Relaxed structures: FeVO4

In FeVO4, every V atom was replaced by P, As or Nb. Each began in the structure of FeVO4, and the atoms and the lattice relaxed within its symmetry.

FeNbO4 (Cmcm), held on the lattice of FeVO4, spin-polarized, relaxed in PBEsol (VASP):
{"group": "Cmcm", "cell": {"a": 5.619, "b": 8.201, "c": 6.1}, "sites": [["Fe", "4b", 0, 0.5, 0], ["Nb", "4c", 0, 0.1466, 0.25], ["O", "8f", 0, 0.2716, 0.003], ["O", "8g", 0.2388, 0.4947, 0.75]]}
